MgIn2 (Cmmm)

This crystal was derived from BaIn2 (Imma) by replacing Ba by Mg.

How was it computed?
Structure relaxed by r2SCAN in our DFT code. Relaxed separately: the machine-learned potential PET-OMAD-S.

Computing times, on virtual CPUs of a shared AMD EPYC server
Method | k-points | One run
r2SCAN (our DFT code) | 8×8×8 | 64 s on 1 CPU
revTPSS (VASP) | 8×8×8 | not given
HSE06 (our DFT code) | 7×7×7 | 56 s on 6 CPUs
PET-OMAD-S | n/a | under 1 s on 1 CPU
One run is the wall time to compute the 6-atom cell from scratch, at fixed geometry with those k-points, plus any analysis of its bands, orbitals and charges, which differs between methods.

The cell's proportions changed by 45% as it relaxed. A machine-learned potential finds that this structure, once disturbed, distorts and gains at least 43 meV per atom. The relaxed crystal lies within 0.1 Å of the higher symmetry P6/mmm. In a test of crystals so near a higher symmetry, about one in twenty had stopped over 1 meV per atom short of its minimum. The plasma energy is the unscreened one, from the bands' slopes on the Fermi surface, which was sampled on a fine grid of its own, and not on the k-mesh. It is not the plasmon's energy, which is shifted by transitions between bands. Among metals that have been measured, Drude fits to optical data mostly come within 10% of such values for simple and noble metals. They are up to about 40% lower for transition metals and their compounds, and lower still for strongly correlated ones. The mean over directions is a root mean square. The product ρλ of resistivity and mean free path follows from the Fermi surface alone, which was sampled on a fine grid of its own, and not on the k-mesh. It assumes one mean free path λ for all electrons, and gives neither ρ nor λ by itself. The smaller it is, the less resistivity a thin film's or wire's surfaces add. As a guide to real films it is rough: among metals that have been measured, fits to resistivity against thickness match it for some, and are larger for most, at times tenfold. The mean over directions is a harmonic one.

Where are the atoms?
The crystal is orthorhombic (Cmmm). Its 6-atom cell in POSCAR format:
MgIn2
1.0
-2.6039 3.1227 4.4723
2.6039 -3.1227 4.4723
2.6039 3.1227 -4.4723
In Mg
4 2
Direct
0.1673 0.6673 0.5
0.8327 0.3327 0.5
0.6673 0.6673 0
0.3327 0.3327 0
0.75 0 0.75
0.25 0 0.25

What is known of its stability?
At 0 K, local-orbital PBEsol in the program SIESTA finds no imaginary vibration at the zone centre, though PET-OMAD-S finds almost no stiffness against one strain.

What does the calculation predict?
Property | Method and value
Formation energy (eV/atom) | r2SCAN gives −0.043, PET-OMAD-S gives −0.050
Volume per atom (Å³) | r2SCAN gives 24.24, PET-OMAD-S gives 23.76
Drude plasma energy (mean over directions), in eV | r2SCAN gives 9.38
Resistivity times mean free path, ρλ (mean over directions), in 10⁻¹⁶ Ω m² | r2SCAN gives 8.3

It has no band gap in r2SCAN. It has none in HSE06 either.